Orthorhombic Cs2ZnO2 from first principles

Cs2ZnO2 was built from K2ZnO2 (Ibam) by replacing K by Cs.

Method
Structure relaxed by r2SCAN in our DFT code. Also run on that structure: G0W0@r2SCAN (VASP) and optB86b-vdW+U (VASP; U = 5 eV on Zn d). Relaxed separately: PBEsol (our DFT code).

Computing times, on virtual CPUs of a shared AMD EPYC server
Method | k-points | One run
r2SCAN (our DFT code) | 6×6×6 | 82 s on 1 CPU
PBEsol (our DFT code) | 6×6×6 | 58 s on 1 CPU
optB86b-vdW+U (VASP) | 6×6×6 | not given
LAK (VASP) | 6×6×6 | not given
HSE06 (our DFT code) | 4×4×4 | 67 s on 2 CPUs
DD-RSH-CAM (our DFT code) | 4×4×4 | 87 s on 2 CPUs
G0W0@r2SCAN (VASP) | 3×3×3 | not given
One run is the wall time to compute the 10-atom cell from scratch, at fixed geometry with those k-points, plus any analysis of its bands, orbitals and charges, which differs between methods. One run of DD-RSH-CAM (our DFT code) leaves out the run for its permittivity.

The G0W0@r2SCAN k-mesh misses a band edge, which was reached by a step of 0.08 eV along the r2SCAN bands.

Structure
{"space_group": "Ibam (No. 72)", "abc_angstrom": [7.211, 11.471, 5.478], "angles": [90, 90, 90], "sites": [["O", "8j", 0.3515, 0.4117, 0], ["Cs", "8j", 0.3258, 0.1498, 0], ["Zn", "4a", 0, 0, 0.25]]}

Properties
Property | Method and value
Band gap (eV) | r2SCAN gives 2.57, G0W0@r2SCAN gives 3.54, PBEsol gives 2.09, optB86b-vdW+U gives 2.18
Formation energy (eV/atom) | r2SCAN gives −1.403, PBEsol gives −1.300
Volume per atom (Å³) | r2SCAN gives 22.66, PBEsol gives 21.91
Mean static permittivity | r2SCAN gives 13.7, PBEsol gives 16.0
Bulk modulus (GPa) | PBEsol gives 27
Harmonic-mean electron mass (m_e) | r2SCAN gives 0.343, PBEsol gives 0.315
Mean electronic permittivity | r2SCAN gives 3.53, PBEsol gives 3.93
Shear modulus (GPa) | PBEsol gives 7
Debye temperature from elasticity (K) | PBEsol gives 136
Highest TO phonon at Γ (cm⁻¹) | r2SCAN gives 469, PBEsol gives 457

In r2SCAN the valence edge is mainly O p. The hybrid DD-RSH-CAM in our DFT code disagrees on the band gap, giving 5.00 eV. TASK in the program GPAW has no result, as it didn't converge within the allowed steps.

Stability
At 0 K, r2SCAN finds no imaginary vibration at the zone centre.